Relaxed structures: CoB2O4

The amount of Sb in CoB2O4 was varied, by putting it in place of one Co atom in cells of 56 and 28 atoms. In each cell the atoms and the lattice relaxed.

CoB2O4 (C2/c), spin-polarized, not the ground state, relaxed in HSE06:
{"group": "C2/c", "cell": {"a": 9.366, "b": 5.585, "c": 4.431, "beta": 107.36}, "sites": [["B", "8f", 0.1878, 0.3919, 0.8786], ["Co", "4e", 0, 0.1644, 0.25], ["O", "8f", 0.1396, 0.4138, 0.5396], ["O", "8f", 0.1463, 0.1512, 0.9818]]}

CoB2O4 (C2/c), spin-polarized, not the ground state, relaxed in HISS:
{"group": "C2/c", "cell": {"a": 9.324, "b": 5.569, "c": 4.421, "beta": 107.47}, "sites": [["B", "8f", 0.1879, 0.3917, 0.8789], ["Co", "4e", 0, 0.1654, 0.25], ["O", "8f", 0.1398, 0.4141, 0.54], ["O", "8f", 0.1461, 0.1514, 0.9816]]}

Sb substituting for Co in CoB2O4 (C2/c), 12.5% Sb, spin-polarized, not the ground state, relaxed in PBEsol:
{"group": "C2", "cell": {"a": 8.809, "b": 11.096, "c": 9.553, "beta": 107.82}, "sites": [["B", "4c", 0.0603, 0.5677, 0.6919], ["B", "4c", 0.0607, 0.322, 0.1809], ["B", "4c", 0.0618, 0.8232, 0.1757], ["B", "4c", 0.0629, 0.0736, 0.6887], ["B", "4c", 0.1833, 0.1757, 0.3106], ["B", "4c", 0.1892, 0.426, 0.8213], ["B", "4c", 0.1911, 0.9299, 0.822], ["B", "4c", 0.1913, 0.6795, 0.3077], ["Co", "2a", 0, 0.064, 0], ["Co", "2a", 0, 0.5621, 0], ["Co", "2b", 0, 0.3132, 0.5], ["Co", "4c", 0.2371, 0.4426, 0.4999], ["Co", "4c", 0.2498, 0.1866, 0.0019], ["O", "4c", 0.1083, 0.0778, 0.3607], ["O", "4c", 0.1095, 0.5836, 0.36], ["O", "4c", 0.1096, 0.8293, 0.8643], ["O", "4c", 0.1103, 0.3271, 0.8665], ["O", "4c", 0.1151, 0.4482, 0.6535], ["O", "4c", 0.1161, 0.1996, 0.1456], ["O", "4c", 0.1171, 0.6992, 0.1402], ["O", "4c", 0.1264, 0.9564, 0.6571], ["O", "4c", 0.1305, 0.5477, 0.8564], ["O", "4c", 0.1327, 0.0511, 0.8582], ["O", "4c", 0.134, 0.2994, 0.3495], ["O", "4c", 0.1382, 0.4206, 0.1319], ["O", "4c", 0.1385, 0.1727, 0.6416], ["O", "4c", 0.1397, 0.922, 0.1289], ["O", "4c", 0.1415, 0.8024, 0.339], ["O", "4c", 0.146, 0.6638, 0.6463], ["Sb", "2b", 0, 0.8055, 0.5]]}

Sb substituting for Co in CoB2O4 (C2/c), 12.5% Sb, spin-polarized, not the ground state, relaxed in r2SCAN:
{"group": "C2", "cell": {"a": 8.823, "b": 11.168, "c": 9.558, "beta": 107.81}, "sites": [["B", "4c", 0.0614, 0.5677, 0.6935], ["B", "4c", 0.0622, 0.3222, 0.1818], ["B", "4c", 0.0627, 0.8232, 0.1769], ["B", "4c", 0.0637, 0.0732, 0.6891], ["B", "4c", 0.1818, 0.1763, 0.3094], ["B", "4c", 0.188, 0.4261, 0.8204], ["B", "4c", 0.1896, 0.9299, 0.8205], ["B", "4c", 0.1904, 0.6794, 0.3066], ["Co", "2a", 0, 0.0619, 0], ["Co", "2a", 0, 0.5602, 0], ["Co", "2b", 0, 0.3117, 0.5], ["Co", "4c", 0.2365, 0.4452, 0.4999], ["Co", "4c", 0.2494, 0.1885, 0.0013], ["O", "4c", 0.1068, 0.0792, 0.359], ["O", "4c", 0.1074, 0.5849, 0.358], ["O", "4c", 0.108, 0.8302, 0.8629], ["O", "4c", 0.1084, 0.3284, 0.8652], ["O", "4c", 0.1145, 0.4495, 0.6541], ["O", "4c", 0.1156, 0.2, 0.1446], ["O", "4c", 0.1166, 0.6999, 0.1397], ["O", "4c", 0.1245, 0.9564, 0.6563], ["O", "4c", 0.1313, 0.5476, 0.8575], ["O", "4c", 0.1332, 0.0502, 0.8589], ["O", "4c", 0.1353, 0.2986, 0.349], ["O", "4c", 0.1401, 0.4198, 0.1335], ["O", "4c", 0.1405, 0.1712, 0.6436], ["O", "4c", 0.1414, 0.9208, 0.1306], ["O", "4c", 0.1415, 0.8014, 0.3399], ["O", "4c", 0.1471, 0.6633, 0.6473], ["Sb", "2b", 0, 0.8004, 0.5]]}

Sb substituting for Co in CoB2O4 (C2/c), 12.5% Sb, spin-polarized, not the ground state, relaxed in HISS:
{"group": "C2", "cell": {"a": 8.833, "b": 11.315, "c": 9.507, "beta": 108.21}, "sites": [["B", "4c", 0.0631, 0.5679, 0.6972], ["B", "4c", 0.0651, 0.0727, 0.6911], ["B", "4c", 0.0662, 0.8208, 0.1815], ["B", "4c", 0.0671, 0.3204, 0.1868], ["B", "4c", 0.1799, 0.1767, 0.307], ["B", "4c", 0.1846, 0.4282, 0.8158], ["B", "4c", 0.186, 0.9315, 0.8154], ["B", "4c", 0.1911, 0.6794, 0.304], ["Co", "2a", 0, 0.0409, 0], ["Co", "2a", 0, 0.5434, 0], ["Co", "2b", 0, 0.3078, 0.5], ["Co", "4c", 0.2325, 0.4529, 0.4981], ["Co", "4c", 0.244, 0.2093, 0.999], ["O", "4c", 0.1041, 0.3319, 0.8601], ["O", "4c", 0.1041, 0.8326, 0.8584], ["O", "4c", 0.1059, 0.5868, 0.3563], ["O", "4c", 0.1062, 0.0809, 0.3575], ["O", "4c", 0.1127, 0.1998, 0.1441], ["O", "4c", 0.1134, 0.4534, 0.6535], ["O", "4c", 0.1155, 0.7014, 0.1403], ["O", "4c", 0.123, 0.9576, 0.6536], ["O", "4c", 0.1337, 0.5472, 0.8584], ["O", "4c", 0.1347, 0.0486, 0.8586], ["O", "4c", 0.142, 0.2972, 0.349], ["O", "4c", 0.1422, 0.1686, 0.6472], ["O", "4c", 0.1435, 0.4162, 0.1354], ["O", "4c", 0.1439, 0.7991, 0.3442], ["O", "4c", 0.1452, 0.9168, 0.1348], ["O", "4c", 0.1468, 0.6622, 0.6478], ["Sb", "2b", 0, 0.7876, 0.5]]}

Sb substituting for Co in CoB2O4 (C2/c), 25% Sb, spin-polarized, not the ground state, relaxed in HSE06:
{"group": "C2", "cell": {"a": 10.899, "b": 5.741, "c": 8.868, "beta": 122.01}, "sites": [["B", "4c", 0.1853, 0.3938, 0.618], ["B", "4c", 0.1883, 0.6063, 0.8683], ["B", "4c", 0.1926, 0.6075, 0.3807], ["B", "4c", 0.1952, 0.3882, 0.1303], ["Co", "2b", 0, 0.8696, 0.5], ["Co", "4c", 0.0016, 0.152, 0.7351], ["O", "4c", 0.1408, 0.5831, 0.4973], ["O", "4c", 0.1431, 0.4152, 0.7468], ["O", "4c", 0.1434, 0.4231, 0.2477], ["O", "4c", 0.1446, 0.8451, 0.7838], ["O", "4c", 0.1449, 0.5751, 0.9972], ["O", "4c", 0.1467, 0.1564, 0.5311], ["O", "4c", 0.1535, 0.8456, 0.2962], ["O", "4c", 0.1541, 0.1612, 0.0383], ["Sb", "2a", 0, 0.8251, 0]]}

Sb substituting for Co in CoB2O4 (C2/c), 25% Sb, spin-polarized, not the ground state, relaxed in PBEsol:
{"group": "C2", "cell": {"a": 10.951, "b": 5.618, "c": 8.853, "beta": 121.88}, "sites": [["B", "4c", 0.179, 0.3927, 0.1156], ["B", "4c", 0.1826, 0.6027, 0.3663], ["B", "4c", 0.19, 0.6077, 0.8809], ["B", "4c", 0.1944, 0.3925, 0.6324], ["Co", "2a", 0, 0.8772, 0], ["Co", "4c", 0.0013, 0.1333, 0.7618], ["O", "4c", 0.1348, 0.5901, 0.9956], ["O", "4c", 0.1359, 0.4077, 0.2439], ["O", "4c", 0.1419, 0.4175, 0.7502], ["O", "4c", 0.142, 0.8496, 0.2767], ["O", "4c", 0.1445, 0.5792, 0.4988], ["O", "4c", 0.1451, 0.1489, 0.0272], ["O", "4c", 0.1592, 0.1586, 0.5424], ["O", "4c", 0.1603, 0.8506, 0.8001], ["Sb", "2b", 0, 0.8606, 0.5]]}

Sb substituting for Co in CoB2O4 (C2/c), 25% Sb, spin-polarized, not the ground state, relaxed in r2SCAN:
{"group": "C2", "cell": {"a": 10.944, "b": 5.677, "c": 8.866, "beta": 122.03}, "sites": [["B", "4c", 0.1816, 0.3931, 0.6167], ["B", "4c", 0.1853, 0.6045, 0.8669], ["B", "4c", 0.1912, 0.6072, 0.3808], ["B", "4c", 0.1945, 0.3908, 0.1314], ["Co", "2b", 0, 0.8746, 0.5], ["Co", "4c", 0.0003, 0.1408, 0.2616], ["O", "4c", 0.1377, 0.5866, 0.4963], ["O", "4c", 0.1396, 0.4119, 0.7452], ["O", "4c", 0.1427, 0.4197, 0.249], ["O", "4c", 0.1431, 0.8481, 0.7791], ["O", "4c", 0.1448, 0.578, 0.998], ["O", "4c", 0.1456, 0.1518, 0.5288], ["O", "4c", 0.1567, 0.1604, 0.0402], ["O", "4c", 0.1571, 0.8476, 0.298], ["Sb", "2a", 0, 0.8442, 0]]}

Sb substituting for Co in CoB2O4 (C2/c), 25% Sb, spin-polarized, not the ground state, relaxed in r2SCAN+rVV10:
{"group": "C2", "cell": {"a": 10.903, "b": 5.66, "c": 8.85, "beta": 122.04}, "sites": [["B", "4c", 0.181, 0.3929, 0.1166], ["B", "4c", 0.1849, 0.6043, 0.367], ["B", "4c", 0.1907, 0.6074, 0.8809], ["B", "4c", 0.1943, 0.3909, 0.6316], ["Co", "2a", 0, 0.8746, 0], ["Co", "4c", 0.0005, 0.14, 0.7612], ["O", "4c", 0.1367, 0.5875, 0.9963], ["O", "4c", 0.1392, 0.4108, 0.2455], ["O", "4c", 0.1421, 0.419, 0.7492], ["O", "4c", 0.1427, 0.8481, 0.2788], ["O", "4c", 0.1447, 0.5784, 0.4984], ["O", "4c", 0.1455, 0.1513, 0.0287], ["O", "4c", 0.1563, 0.1602, 0.5399], ["O", "4c", 0.1571, 0.8486, 0.7984], ["Sb", "2b", 0, 0.8466, 0.5]]}

Sb substituting for Co in CoB2O4 (C2/c), 25% Sb, spin-polarized, not the ground state, relaxed in HISS:
{"group": "C2", "cell": {"a": 10.832, "b": 5.747, "c": 8.836, "beta": 121.91}, "sites": [["B", "4c", 0.1869, 0.3934, 0.6191], ["B", "4c", 0.1888, 0.6083, 0.8693], ["B", "4c", 0.193, 0.607, 0.3812], ["B", "4c", 0.1951, 0.3871, 0.1296], ["Co", "2b", 0, 0.8661, 0.5], ["Co", "4c", 0.0019, 0.1575, 0.7336], ["O", "4c", 0.1423, 0.5806, 0.4984], ["O", "4c", 0.1434, 0.4222, 0.2476], ["O", "4c", 0.1435, 0.5747, 0.9971], ["O", "4c", 0.1445, 0.4165, 0.7483], ["O", "4c", 0.1455, 0.8455, 0.7869], ["O", "4c", 0.1474, 0.1581, 0.5321], ["O", "4c", 0.1518, 0.8438, 0.295], ["O", "4c", 0.1535, 0.1629, 0.036], ["Sb", "2a", 0, 0.8187, 0]]}
